Relaxed structures: Sc4GeSe3

In Sc4GeSe3, every Sc atom was replaced by Ga, Y or Bi. Each began in the structure of Sc4GeSe3, and the atoms and the lattice relaxed within its symmetry.

Ga4GeSe3 (P2/c), unstable to distortion according to a learned potential, relaxed in PBEsol (GPAW):
{"group": "P2/c", "cell": {"a": 6.606, "b": 7.659, "c": 6.598, "beta": 109.65}, "sites": [["Ga", "4g", 0.2328, 0.3826, 0.9938], ["Ga", "4g", 0.2439, 0.1304, 0.4967], ["Ge", "2e", 0, 0.367, 0.25], ["Se", "2e", 0, 0.1205, 0.75], ["Se", "2f", 0.5, 0.114, 0.25], ["Se", "2f", 0.5, 0.3751, 0.75]]}

Y4GeSe3 (P2/c), relaxed in PBEsol (GPAW):
{"group": "P2/c", "cell": {"a": 7.01, "b": 8.102, "c": 7.012, "beta": 109.48}, "sites": [["Ge", "2e", 0, 0.3746, 0.25], ["Se", "2e", 0, 0.1235, 0.75], ["Se", "2f", 0.5, 0.1219, 0.25], ["Se", "2f", 0.5, 0.3726, 0.75], ["Y", "4g", 0.2424, 0.3797, 0.001], ["Y", "4g", 0.2446, 0.1318, 0.4929]]}

Bi4GeSe3 (P2/c), unstable to distortion according to a learned potential, relaxed in PBEsol (GPAW):
{"group": "P2/c", "cell": {"a": 7.338, "b": 7.985, "c": 7.657, "beta": 105.8}, "sites": [["Bi", "4g", 0.2356, 0.3855, 0.0046], ["Bi", "4g", 0.2452, 0.1348, 0.4905], ["Ge", "2e", 0, 0.3746, 0.25], ["Se", "2e", 0, 0.1238, 0.75], ["Se", "2f", 0.5, 0.1255, 0.25], ["Se", "2f", 0.5, 0.3739, 0.75]]}

Y4GeSe3 (P2/c), held on the lattice of Sc4GeSe3, relaxed in r2SCAN (VASP):
{"group": "P2/c", "cell": {"a": 6.739, "b": 7.773, "c": 6.712, "beta": 109.46}, "sites": [["Ge", "2e", 0, 0.3745, 0.25], ["Se", "2e", 0, 0.124, 0.75], ["Se", "2f", 0.5, 0.1223, 0.25], ["Se", "2f", 0.5, 0.3731, 0.75], ["Y", "4g", 0.2445, 0.3784, 0.0009], ["Y", "4g", 0.2457, 0.13, 0.4947]]}

Y4GeSe3 (P2/c), held on the lattice of Sc4GeSe3, relaxed in PBEsol (GPAW):
{"group": "P2/c", "cell": {"a": 6.642, "b": 7.662, "c": 6.618, "beta": 109.44}, "sites": [["Ge", "2e", 0, 0.375, 0.25], ["Se", "2e", 0, 0.1245, 0.75], ["Se", "2f", 0.5, 0.1228, 0.25], ["Se", "2f", 0.5, 0.3736, 0.75], ["Y", "4g", 0.2469, 0.1286, 0.4961], ["Y", "4g", 0.2469, 0.3771, 0.0008]]}
